Relaxed structures: SrZnGa2Sn

Films of SrZnGa2Sn with (100) faces were cut to different thicknesses. Each has the bulk's composition, and bare surfaces. Indices refer to the conventional cell of the ordered crystal (Imm2). On the tetragonal axes of the simpler crystal in which Zn and Ga aren't told apart, (100) is of the type {100}. The in-plane lattice was held at the bulk's, and all atoms relaxed.

SrZnGa2Sn (Imm2), relaxed in r2SCAN+SOC:
{"group": "Imm2", "cell": {"a": 4.489, "b": 4.576, "c": 11.051}, "sites": [["Ga", "2a", 0, 0, 0.6061], ["Ga", "2b", 0, 0.5, 0.7482], ["Sn", "2b", 0, 0.5, 0.2508], ["Sr", "2a", 0, 0, 0.9996], ["Zn", "2a", 0, 0, 0.3832]]}

The (100) surface of SrZnGa2Sn (Imm2), 4.5 Å film, relaxed in r2SCAN:
10
Lattice="11.0594 0 0 0 4.5781 0 0 0 15.2287" pbc="T T F"
Sn 8.225 0 6.115
Zn 9.83 2.289 6.487
Ga 2.767 0 6.625
Sr 5.356 2.289 6.553
Ga 1.336 2.289 6.709
Ga 6.866 0 8.52
Ga 8.297 2.289 8.604
Zn 4.301 0 8.741
Sr 10.886 0 8.676
Sn 2.696 2.289 9.114

The (100) surface of SrZnGa2Sn (Imm2), 4.5 Å film, relaxed in PBEsol:
10
Lattice="10.982 0 0 0 4.5346 0 0 0 15.2287" pbc="T T F"
Sn 8.151 0 6.143
Zn 9.747 2.267 6.481
Ga 2.767 0 6.617
Sr 5.332 2.267 6.596
Ga 1.326 2.267 6.662
Ga 6.817 0 8.566
Sr 10.823 0 8.633
Ga 8.258 2.267 8.611
Zn 4.256 0 8.748
Sn 2.66 2.267 9.086

The (100) surface of SrZnGa2Sn (Imm2), 4.5 Å film, relaxed in r2SCAN+SOC:
10
Lattice="11.0505 0 0 0 4.5772 0 0 0 15.2287" pbc="T T F"
Sn 8.217 0 6.117
Zn 9.822 2.289 6.49
Ga 2.765 0 6.621
Sr 5.352 2.289 6.555
Ga 1.337 2.289 6.704
Ga 6.862 0 8.525
Ga 8.291 2.289 8.607
Zn 4.297 0 8.738
Sr 10.877 0 8.674
Sn 2.692 2.289 9.112

The (100) surface of SrZnGa2Sn (Imm2), 6.7 Å film, relaxed in r2SCAN:
15
Lattice="11.0594 0 0 0 4.5781 0 0 0 17.4573" pbc="T T F"
Sn 8.217 0 6.22
Ga 1.297 2.289 6.313
Ga 2.721 0 6.378
Sr 5.477 2.289 6.491
Zn 9.764 2.289 6.526
Zn 4.273 0 8.729
Ga 6.877 0 8.729
Sr 10.943 0 8.729
Sn 2.672 2.289 8.729
Ga 8.359 2.289 8.729
Zn 9.764 2.289 10.932
Sr 5.477 2.289 10.966
Ga 2.721 0 11.079
Ga 1.297 2.289 11.144
Sn 8.217 0 11.238

The (100) surface of SrZnGa2Sn (Imm2), 6.7 Å film, relaxed in PBEsol:
15
Lattice="10.982 0 0 0 4.5346 0 0 0 17.4573" pbc="T T F"
Sn 8.156 0 6.24
Ga 1.29 2.267 6.284
Ga 2.719 0 6.409
Sr 5.437 2.267 6.529
Zn 9.706 2.267 6.54
Zn 4.231 0 8.729
Ga 6.82 0 8.729
Sr 10.869 0 8.729
Sn 2.621 2.267 8.729
Ga 8.305 2.267 8.729
Sr 5.437 2.267 10.928
Zn 9.706 2.267 10.917
Ga 2.719 0 11.048
Sn 8.156 0 11.217
Ga 1.29 2.267 11.173

The (100) surface of SrZnGa2Sn (Imm2), 6.7 Å film, relaxed in r2SCAN+SOC:
15
Lattice="11.0505 0 0 0 4.5772 0 0 0 17.4573" pbc="T T F"
Sn 8.211 0 6.219
Ga 1.297 2.289 6.311
Ga 2.72 0 6.376
Sr 5.473 2.289 6.493
Zn 9.756 2.289 6.524
Zn 4.268 0 8.729
Ga 6.871 0 8.729
Sr 10.935 0 8.729
Sn 2.67 2.289 8.729
Ga 8.351 2.289 8.729
Zn 9.756 2.289 10.933
Sr 5.473 2.289 10.965
Ga 2.72 0 11.082
Ga 1.297 2.289 11.147
Sn 8.211 0 11.238

The (100) surface of SrZnGa2Sn (Imm2), 8.9 Å film, relaxed in r2SCAN:
20
Lattice="11.0594 0 0 0 4.5781 0 0 0 19.686" pbc="T T F"
Sn 8.249 0 6.228
Ga 1.297 2.289 6.316
Ga 2.732 0 6.357
Sr 5.468 2.289 6.495
Zn 9.797 2.289 6.52
Ga 6.777 0 8.615
Zn 4.244 0 8.707
Sr 10.989 0 8.683
Sn 2.702 2.289 8.699
Ga 8.307 2.289 8.658
Ga 2.777 0 11.028
Sn 8.231 0 10.988
Sr 5.46 2.289 11.003
Zn 9.774 2.289 10.98
Ga 1.247 2.289 11.071
Zn 4.268 0 13.166
Sr 10.997 0 13.191
Ga 8.261 2.289 13.329
Ga 6.826 0 13.37
Sn 2.72 2.289 13.458

The (100) surface of SrZnGa2Sn (Imm2), 8.9 Å film, relaxed in PBEsol:
20
Lattice="10.982 0 0 0 4.5346 0 0 0 19.686" pbc="T T F"
Sn 8.187 0 6.252
Ga 1.283 2.267 6.307
Ga 2.74 0 6.388
Sr 5.436 2.267 6.537
Zn 9.731 2.267 6.544
Ga 6.722 0 8.626
Zn 4.211 0 8.721
Sr 10.91 0 8.699
Sn 2.669 2.267 8.695
Ga 8.248 2.267 8.672
Ga 2.757 0 11.014
Sn 8.16 0 10.991
Sr 5.419 2.267 10.987
Zn 9.702 2.267 10.965
Ga 1.231 2.267 11.06
Zn 4.24 0 13.142
Sr 10.927 0 13.149
Ga 8.231 2.267 13.298
Ga 6.774 0 13.379
Sn 2.696 2.267 13.434

The (100) surface of SrZnGa2Sn (Imm2), 8.9 Å film, relaxed in r2SCAN+SOC:
20
Lattice="11.0505 0 0 0 4.5772 0 0 0 19.686" pbc="T T F"
Sn 8.243 0 6.228
Ga 1.296 2.289 6.315
Ga 2.728 0 6.357
Sr 5.463 2.289 6.494
Zn 9.79 2.289 6.52
Ga 6.772 0 8.615
Zn 4.24 0 8.706
Sr 10.98 0 8.683
Sn 2.699 2.289 8.699
Ga 8.302 2.289 8.659
Ga 2.776 0 11.027
Sn 8.224 0 10.987
Sr 5.455 2.289 11.003
Zn 9.765 2.289 10.98
Ga 1.247 2.289 11.071
Zn 4.264 0 13.166
Sr 10.988 0 13.192
Ga 8.253 2.289 13.329
Ga 6.822 0 13.371
Sn 2.718 2.289 13.458
